Relaxed structures: HgZn2STe2

In HgZn2STe2, one Zn atom in 8 (next to 4 Te) was replaced by Cu, Ga or In. All runs used one cell of 24 atoms, in which the atoms and the lattice relaxed.

HgZn2STe2 (P3m1), relaxed in r2SCAN (our DFT code):
{"group": "P3m1", "cell": {"a": 4.257, "c": 10.575}, "sites": [["Hg", "1a", 0, 0, 0.473], ["S", "1a", 0, 0, 0.2333], ["Te", "1b", "1/3", "2/3", 0.9287], ["Te", "1c", "2/3", "1/3", 0.5942], ["Zn", "1b", "1/3", "2/3", 0.1786], ["Zn", "1c", "2/3", "1/3", 0.8422]]}

HgZn2STe2 (P3m1), relaxed in GAM (VASP):
{"group": "P3m1", "cell": {"a": 4.399, "c": 10.876}, "sites": [["Hg", "1a", 0, 0, 0.5251], ["S", "1a", 0, 0, 0.7653], ["Te", "1b", "1/3", "2/3", 0.0722], ["Te", "1c", "2/3", "1/3", 0.4072], ["Zn", "1b", "1/3", "2/3", 0.823], ["Zn", "1c", "2/3", "1/3", 0.1573]]}

HgZn2STe2 (P3m1), relaxed in r2SCAN+SOC (our DFT code):
{"group": "P3m1", "cell": {"a": 4.25, "c": 10.581}, "sites": [["Hg", "1a", 0, 0, 0.5275], ["S", "1a", 0, 0, 0.7661], ["Te", "1b", "1/3", "2/3", 0.0712], ["Te", "1c", "2/3", "1/3", 0.4066], ["Zn", "1b", "1/3", "2/3", 0.8205], ["Zn", "1c", "2/3", "1/3", 0.158]]}

HgZn2STe2 (P3m1), relaxed in HSE06 (our DFT code):
{"group": "P3m1", "cell": {"a": 4.276, "c": 10.593}, "sites": [["Hg", "1a", 0, 0, 0.5255], ["S", "1a", 0, 0, 0.7649], ["Te", "1b", "1/3", "2/3", 0.0718], ["Te", "1c", "2/3", "1/3", 0.4081], ["Zn", "1b", "1/3", "2/3", 0.821], ["Zn", "1c", "2/3", "1/3", 0.1587]]}

Cu substituting for Zn (next to 4 Te) in HgZn2STe2 (P3m1), 1 in 8, relaxed in r2SCAN (our DFT code):
{"group": "P3m1", "cell": {"a": 8.422, "c": 10.62}, "sites": [["Cu", "1a", 0, 0, 0.1565], ["Hg", "1c", "2/3", "1/3", 0.5256], ["Hg", "3d", 0.1619, 0.3239, 0.5309], ["S", "1c", "2/3", "1/3", 0.7644], ["S", "3d", 0.1668, 0.3337, 0.7674], ["Te", "1a", 0, 0, 0.3943], ["Te", "1b", "1/3", "2/3", 0.0712], ["Te", "3d", 0.0038, 0.5019, 0.4039], ["Te", "3d", 0.3255, 0.1627, 0.0727], ["Zn", "1b", "1/3", "2/3", 0.8225], ["Zn", "3d", 0.3364, 0.1682, 0.8258], ["Zn", "3d", 0.5022, 0.0044, 0.1545]]}

Cu substituting for Zn (next to 4 Te) in HgZn2STe2 (P3m1), 1 in 8, relaxed in PBEsol (our DFT code):
{"group": "P3m1", "cell": {"a": 8.356, "c": 10.524}, "sites": [["Cu", "1a", 0, 0, 0.1565], ["Hg", "1c", "2/3", "1/3", 0.5258], ["Hg", "3d", 0.1619, 0.3238, 0.5312], ["S", "1c", "2/3", "1/3", 0.7643], ["S", "3d", 0.1668, 0.3335, 0.7677], ["Te", "1a", 0, 0, 0.394], ["Te", "1b", "1/3", "2/3", 0.0713], ["Te", "3d", 0.0042, 0.5021, 0.4039], ["Te", "3d", 0.3245, 0.1623, 0.0729], ["Zn", "1b", "1/3", "2/3", 0.8217], ["Zn", "3d", 0.3363, 0.1682, 0.8249], ["Zn", "3d", 0.5023, 0.0047, 0.1548]]}

Cu substituting for Zn (next to 4 Te) in HgZn2STe2 (P3m1), 1 in 8, relaxed in GAM (VASP):
{"group": "P3m1", "cell": {"a": 8.718, "c": 10.905}, "sites": [["Cu", "1a", 0, 0, 0.1582], ["Hg", "1c", "2/3", "1/3", 0.5251], ["Hg", "3d", 0.1636, 0.3272, 0.5293], ["S", "1c", "2/3", "1/3", 0.7642], ["S", "3d", 0.1674, 0.3348, 0.7661], ["Te", "1a", 0, 0, 0.3991], ["Te", "1b", "1/3", "2/3", 0.0721], ["Te", "3d", 0.0024, 0.5012, 0.4047], ["Te", "3d", 0.3255, 0.1627, 0.0732], ["Zn", "1b", "1/3", "2/3", 0.8242], ["Zn", "3d", 0.3367, 0.1684, 0.8276], ["Zn", "3d", 0.5026, 0.0052, 0.1515]]}

Cu substituting for Zn (next to 4 Te) in HgZn2STe2 (P3m1), 1 in 8, relaxed in r2SCAN+SOC (our DFT code):
{"group": "P3m1", "cell": {"a": 8.419, "c": 10.602}, "sites": [["Cu", "1a", 0, 0, 0.1574], ["Hg", "1c", "2/3", "1/3", 0.5261], ["Hg", "3d", 0.1623, 0.3246, 0.5306], ["S", "1c", "2/3", "1/3", 0.7641], ["S", "3d", 0.1668, 0.3337, 0.7667], ["Te", "1a", 0, 0, 0.3956], ["Te", "1b", "1/3", "2/3", 0.0713], ["Te", "3d", 0.0033, 0.5017, 0.4046], ["Te", "3d", 0.3253, 0.1626, 0.0728], ["Zn", "1b", "1/3", "2/3", 0.8219], ["Zn", "3d", 0.3361, 0.168, 0.8252], ["Zn", "3d", 0.5023, 0.0045, 0.1547]]}

Cu substituting for Zn (next to 4 Te) in HgZn2STe2 (P3m1), 1 in 8, relaxed in HSE06 (our DFT code):
{"group": "P3m1", "cell": {"a": 8.455, "c": 10.65}, "sites": [["Cu", "1a", 0, 0, 0.1588], ["Hg", "1c", "2/3", "1/3", 0.5252], ["Hg", "3d", 0.1629, 0.3259, 0.5299], ["S", "1c", "2/3", "1/3", 0.7627], ["S", "3d", 0.167, 0.334, 0.7656], ["Te", "1a", 0, 0, 0.3986], ["Te", "1b", "1/3", "2/3", 0.0718], ["Te", "3d", 0.0031, 0.5015, 0.4054], ["Te", "3d", 0.3251, 0.1626, 0.073], ["Zn", "1b", "1/3", "2/3", 0.8223], ["Zn", "3d", 0.3362, 0.1681, 0.8257], ["Zn", "3d", 0.5026, 0.0051, 0.154]]}

Ga substituting for Zn (next to 4 Te) in HgZn2STe2 (P3m1), 1 in 8, relaxed in r2SCAN (our DFT code):
24
Lattice="8.4873 -0.0471 0.0083 -4.2845 7.3968 0.0196 0.0104 0.0343 10.6516" pbc="T T T"
Te -0.072 2.532 0.744
Te 4.187 2.41 0.781
Te -2.144 6.069 0.753
Te 2.124 6.169 0.783
Ga 2.004 1.153 1.741
Zn 6.332 1.209 1.751
Zn 4.179 4.86 1.76
Zn 0.035 4.972 1.763
Te -0.235 4.702 4.346
Te 6.371 1.008 4.368
Te 2.392 1.461 4.367
Te 4.295 5.115 4.37
Hg 0.262 0.324 5.642
Hg 5.975 3.367 5.704
Hg 2.097 4.052 5.658
Hg -0.095 7.087 5.668
S 4.241 0.004 8.179
S 0.021 0.058 8.161
S 2.098 3.728 8.191
S 6.325 3.677 8.199
Zn -0.019 2.493 8.705
Zn 4.211 2.474 8.728
Zn -2.162 6.204 8.715
Zn 2.073 6.167 8.759

Ga substituting for Zn (next to 4 Te) in HgZn2STe2 (P3m1), 1 in 8, relaxed in PBEsol (our DFT code):
24
Lattice="8.3981 -0.0433 0.0186 -4.2365 7.321 0.0138 0.0233 0.0334 10.5519" pbc="T T T"
Te -0.085 2.516 0.734
Te -2.119 5.992 0.74
Te 4.128 2.375 0.769
Te 2.121 6.119 0.769
Ga 1.961 1.131 1.741
Zn 0.057 4.934 1.749
Zn 6.252 1.205 1.759
Zn 4.137 4.796 1.757
Te 2.48 1.479 4.325
Te -0.306 4.611 4.293
Te 4.217 5.112 4.345
Te 6.361 0.996 4.359
Hg 0.366 0.365 5.597
Hg 2.022 4.027 5.6
Hg -0.014 6.966 5.61
Hg 5.814 3.323 5.683
S 0.036 0.058 8.08
S 6.271 3.645 8.142
S 2.084 3.691 8.11
S -0.03 7.322 8.114
Zn 4.174 2.445 8.631
Zn -0.005 2.468 8.616
Zn -2.128 6.138 8.624
Zn 2.066 6.107 8.662

Ga substituting for Zn (next to 4 Te) in HgZn2STe2 (P3m1), 1 in 8, relaxed in r2SCAN+SOC (our DFT code):
24
Lattice="8.4863 -0.0465 0.0127 -4.2834 7.3981 0.0169 0.0159 0.0337 10.6372" pbc="T T T"
Te -0.073 2.532 0.742
Te -2.144 6.068 0.749
Te 4.188 2.412 0.782
Te 2.122 6.169 0.785
Ga 2.005 1.154 1.743
Zn 6.331 1.208 1.75
Zn 4.178 4.862 1.759
Zn 0.031 4.969 1.762
Te 6.357 1.033 4.371
Te 2.36 1.443 4.383
Te -0.202 4.73 4.355
Te 4.292 5.096 4.372
Hg 0.222 0.289 5.624
Hg 6.031 3.405 5.687
Hg 2.113 4.022 5.66
Hg -0.091 7.118 5.666
S 0.023 0.054 8.144
S 4.246 0.004 8.169
S 2.104 3.729 8.181
S 6.33 3.678 8.18
Zn -0.015 2.491 8.686
Zn 4.218 2.473 8.711
Zn -2.158 6.2 8.694
Zn 2.085 6.171 8.744

In substituting for Zn (next to 4 Te) in HgZn2STe2 (P3m1), 1 in 8, relaxed in r2SCAN (our DFT code):
{"group": "P3m1", "cell": {"a": 8.576, "c": 10.75}, "sites": [["Hg", "1c", "2/3", "1/3", 0.5312], ["Hg", "3d", 0.1757, 0.3514, 0.5299], ["In", "1a", 0, 0, 0.1726], ["S", "1c", "2/3", "1/3", 0.7657], ["S", "3d", 0.1677, 0.3353, 0.7666], ["Te", "1a", 0, 0, 0.433], ["Te", "1b", "1/3", "2/3", 0.0708], ["Te", "3d", 0.3455, 0.1728, 0.0649], ["Te", "3d", 0.5021, 0.0042, 0.4039], ["Zn", "1b", "1/3", "2/3", 0.82], ["Zn", "3d", 0.0038, 0.5019, 0.1593], ["Zn", "3d", 0.332, 0.166, 0.8109]]}

In substituting for Zn (next to 4 Te) in HgZn2STe2 (P3m1), 1 in 8, relaxed in PBEsol (our DFT code):
{"group": "P3m1", "cell": {"a": 8.514, "c": 10.639}, "sites": [["Hg", "1c", "2/3", "1/3", 0.5322], ["Hg", "3d", 0.1754, 0.3507, 0.5297], ["In", "1a", 0, 0, 0.1717], ["S", "1c", "2/3", "1/3", 0.7668], ["S", "3d", 0.1676, 0.3352, 0.7666], ["Te", "1a", 0, 0, 0.4334], ["Te", "1b", "1/3", "2/3", 0.0706], ["Te", "3d", 0.3468, 0.1734, 0.0646], ["Te", "3d", 0.5024, 0.0048, 0.405], ["Zn", "1b", "1/3", "2/3", 0.8186], ["Zn", "3d", 0.0041, 0.5021, 0.1597], ["Zn", "3d", 0.3315, 0.1657, 0.8099]]}

In substituting for Zn (next to 4 Te) in HgZn2STe2 (P3m1), 1 in 8, relaxed in GAM (VASP):
{"group": "P3m1", "cell": {"a": 8.882, "c": 11.036}, "sites": [["Hg", "1c", "2/3", "1/3", 0.5281], ["Hg", "3d", 0.1728, 0.3456, 0.527], ["In", "1a", 0, 0, 0.1658], ["S", "1c", "2/3", "1/3", 0.764], ["S", "3d", 0.1668, 0.3335, 0.765], ["Te", "1a", 0, 0, 0.4256], ["Te", "1b", "1/3", "2/3", 0.0723], ["Te", "3d", 0.3464, 0.1732, 0.0675], ["Te", "3d", 0.5013, 0.0027, 0.4072], ["Zn", "1b", "1/3", "2/3", 0.821], ["Zn", "3d", 0.0052, 0.5026, 0.1611], ["Zn", "3d", 0.3316, 0.1658, 0.8132]]}

In substituting for Zn (next to 4 Te) in HgZn2STe2 (P3m1), 1 in 8, relaxed in r2SCAN+SOC (our DFT code):
{"group": "P3m1", "cell": {"a": 8.57, "c": 10.729}, "sites": [["Hg", "1c", "2/3", "1/3", 0.5303], ["Hg", "3d", 0.1754, 0.3509, 0.5299], ["In", "1a", 0, 0, 0.1728], ["S", "1c", "2/3", "1/3", 0.7647], ["S", "3d", 0.1677, 0.3355, 0.7662], ["Te", "1a", 0, 0, 0.4341], ["Te", "1b", "1/3", "2/3", 0.0711], ["Te", "3d", 0.3456, 0.1728, 0.0649], ["Te", "3d", 0.5019, 0.0038, 0.405], ["Zn", "1b", "1/3", "2/3", 0.8194], ["Zn", "3d", 0.0037, 0.5019, 0.1597], ["Zn", "3d", 0.3322, 0.1661, 0.8101]]}

In substituting for Zn (next to 4 Te) in HgZn2STe2 (P3m1), 1 in 8, relaxed in HSE06 (our DFT code):
{"group": "P3m1", "cell": {"a": 8.624, "c": 10.733}, "sites": [["Hg", "1c", "2/3", "1/3", 0.5236], ["Hg", "3d", 0.172, 0.3441, 0.5304], ["In", "1a", 0, 0, 0.1649], ["S", "1c", "2/3", "1/3", 0.7596], ["S", "3d", 0.1674, 0.3348, 0.7666], ["Te", "1a", 0, 0, 0.4283], ["Te", "1b", "1/3", "2/3", 0.0719], ["Te", "3d", 0.0001, 0.5, 0.408], ["Te", "3d", 0.3499, 0.175, 0.0658], ["Zn", "1b", "1/3", "2/3", 0.8196], ["Zn", "3d", 0.0045, 0.5022, 0.1618], ["Zn", "3d", 0.3352, 0.1676, 0.8113]]}
